Relaxed structures: SrTiO3

A uniaxial stress strained SrTiO3 along [110]. Positive strain is tensile. The atoms and the rest of the lattice relaxed, so that the only stress is the imposed one.

SrTiO3 (Pm-3m), -2.4% uniaxial strain along [110], relaxed in PBEsol (VASP):
{"group": "Cmmm", "cell": {"a": 5.377, "b": 5.546, "c": 3.917}, "sites": [["O", "2b", 0, 0.5, 0], ["O", "4f", 0.25, 0.25, 0.5], ["Sr", "2a", 0, 0, 0], ["Ti", "2c", 0, 0.5, 0.5]]}

SrTiO3 (Pm-3m), -2.4% uniaxial strain along [110], relaxed in PBE (Quantum ESPRESSO):
{"group": "Cmmm", "cell": {"a": 5.429, "b": 5.596, "c": 3.957}, "sites": [["O", "2b", 0, 0.5, 0], ["O", "4f", 0.25, 0.25, 0.5], ["Sr", "2a", 0, 0, 0], ["Ti", "2c", 0, 0.5, 0.5]]}

SrTiO3 (Pm-3m), -1.2% uniaxial strain along [110], relaxed in PBEsol (VASP):
{"group": "Cmmm", "cell": {"a": 5.443, "b": 5.527, "c": 3.907}, "sites": [["O", "2b", 0, 0.5, 0], ["O", "4f", 0.25, 0.25, 0.5], ["Sr", "2a", 0, 0, 0], ["Ti", "2c", 0, 0.5, 0.5]]}

SrTiO3 (Pm-3m), -1.2% uniaxial strain along [110], relaxed in PBE (Quantum ESPRESSO):
{"group": "Cmmm", "cell": {"a": 5.496, "b": 5.579, "c": 3.945}, "sites": [["O", "2b", 0, 0.5, 0], ["O", "4f", 0.25, 0.25, 0.5], ["Sr", "2a", 0, 0, 0], ["Ti", "2c", 0, 0.5, 0.5]]}

SrTiO3 (Pm-3m), +1.2% uniaxial strain along [110], relaxed in PBEsol (VASP):
{"group": "Cmmm", "cell": {"a": 5.493, "b": 5.576, "c": 3.886}, "sites": [["O", "2b", 0, 0.5, 0], ["O", "4f", 0.25, 0.25, 0.5], ["Sr", "2a", 0, 0, 0], ["Ti", "2c", 0, 0.5, 0.5]]}

SrTiO3 (Pm-3m), +1.2% uniaxial strain along [110], relaxed in PBE (Quantum ESPRESSO):
{"group": "Cmmm", "cell": {"a": 5.548, "b": 5.629, "c": 3.922}, "sites": [["O", "2b", 0, 0.5, 0], ["O", "4f", 0.25, 0.25, 0.5], ["Sr", "2a", 0, 0, 0], ["Ti", "2c", 0, 0.5, 0.5]]}

SrTiO3 (Pm-3m), +2.4% uniaxial strain along [110], relaxed in PBEsol (VASP):
{"group": "Cmmm", "cell": {"a": 5.477, "b": 5.642, "c": 3.876}, "sites": [["O", "2b", 0, 0.5, 0], ["O", "4f", 0.25, 0.25, 0.5], ["Sr", "2a", 0, 0, 0], ["Ti", "2c", 0, 0.5, 0.5]]}

SrTiO3 (Pm-3m), +2.4% uniaxial strain along [110], relaxed in PBE (Quantum ESPRESSO):
{"group": "Cmmm", "cell": {"a": 5.534, "b": 5.696, "c": 3.912}, "sites": [["O", "2b", 0, 0.5, 0], ["O", "4f", 0.25, 0.25, 0.5], ["Sr", "2a", 0, 0, 0], ["Ti", "2c", 0, 0.5, 0.5]]}

SrTiO3 (Pm-3m), +2.4% uniaxial strain along [110], other dimensions held, relaxed in PBEsol (VASP):
{"group": "Cmmm", "cell": {"a": 5.51, "b": 5.642, "c": 3.896}, "sites": [["O", "2b", 0, 0.5, 0], ["O", "4f", 0.25, 0.25, 0.5], ["Sr", "2a", 0, 0, 0], ["Ti", "2c", 0, 0.5, 0.5]]}

SrTiO3 (Pm-3m), +2.4% uniaxial strain along [110], other dimensions held, relaxed in PBE (Quantum ESPRESSO):
{"group": "Cmmm", "cell": {"a": 5.563, "b": 5.696, "c": 3.933}, "sites": [["O", "2b", 0, 0.5, 0], ["O", "4f", 0.25, 0.25, 0.5], ["Sr", "2a", 0, 0, 0], ["Ti", "2c", 0, 0.5, 0.5]]}
